Relaxed structures: Zr2Al3C4

A uniaxial stress strained Zr2Al3C4 along [11-20]. Positive strain is tensile. Indices refer to the conventional cell of the ordered crystal (P63/mmc). The atoms and the rest of the lattice relaxed, so that the only stress is the imposed one.

Zr2Al3C4 (P63/mmc), relaxed in PBE (Quantum ESPRESSO):
{"group": "P6_3/mmc", "cell": {"a": 3.357, "c": 22.289}, "sites": [["Al", "2d", "1/3", "2/3", 0.75], ["Al", "4e", 0, 0, 0.1591], ["C", "2a", 0, 0, 0], ["C", "2b", 0, 0, 0.25], ["C", "4f", "1/3", "2/3", 0.6281], ["Zr", "4f", "1/3", "2/3", 0.0585]]}

Zr2Al3C4 (P63/mmc), -2% uniaxial strain along [11-20], relaxed in PBE (Quantum ESPRESSO):
{"group": "Cmcm", "cell": {"a": 3.29, "b": 5.842, "c": 22.379}, "sites": [["Al", "4c", 0, 0.331, 0.75], ["Al", "8f", 0, 0.0005, 0.6592], ["C", "4a", 0, 0, 0], ["C", "4c", 0, 0.0013, 0.75], ["C", "8f", 0, 0.3322, 0.628], ["Zr", "8f", 0, 0.332, 0.0585]]}

Zr2Al3C4 (P63/mmc), -1% uniaxial strain along [11-20], relaxed in PBE (Quantum ESPRESSO):
{"group": "Cmcm", "cell": {"a": 3.324, "b": 5.829, "c": 22.334}, "sites": [["Al", "4c", 0, 0.3321, 0.75], ["Al", "8f", 0, 0.0002, 0.6592], ["C", "4a", 0, 0, 0], ["C", "4c", 0, 0.0006, 0.75], ["C", "8f", 0, 0.3327, 0.6281], ["Zr", "8f", 0, 0.3327, 0.0585]]}

Zr2Al3C4 (P63/mmc), +1% uniaxial strain along [11-20], relaxed in PBE (Quantum ESPRESSO):
{"group": "Cmcm", "cell": {"a": 3.391, "b": 5.801, "c": 22.246}, "sites": [["Al", "4c", 0, 0.3346, 0.25], ["Al", "8f", 0, 0, 0.6591], ["C", "4a", 0, 0, 0], ["C", "4c", 0, 0.0005, 0.75], ["C", "8f", 0, 0.3341, 0.1282], ["Zr", "8f", 0, 0.334, 0.5584]]}

Zr2Al3C4 (P63/mmc), +2% uniaxial strain along [11-20], relaxed in PBE (Quantum ESPRESSO):
{"group": "Cmcm", "cell": {"a": 3.424, "b": 5.788, "c": 22.203}, "sites": [["Al", "4c", 0, 0.336, 0.25], ["Al", "8f", 0, 0, 0.1591], ["C", "4a", 0, 0, 0], ["C", "4c", 0, 0.0009, 0.75], ["C", "8f", 0, 0.3349, 0.1283], ["Zr", "8f", 0, 0.3346, 0.5584]]}

Zr2Al3C4 (P63/mmc), +2% uniaxial strain along [11-20], other dimensions held, relaxed in PBE (Quantum ESPRESSO):
{"group": "Cmcm", "cell": {"a": 3.424, "b": 5.815, "c": 22.289}, "sites": [["Al", "4c", 0, 0.3357, 0.25], ["Al", "8f", 0, 0.0002, 0.159], ["C", "4a", 0, 0, 0], ["C", "4c", 0, 0.0005, 0.75], ["C", "8f", 0, 0.3347, 0.1282], ["Zr", "8f", 0, 0.3343, 0.5584]]}
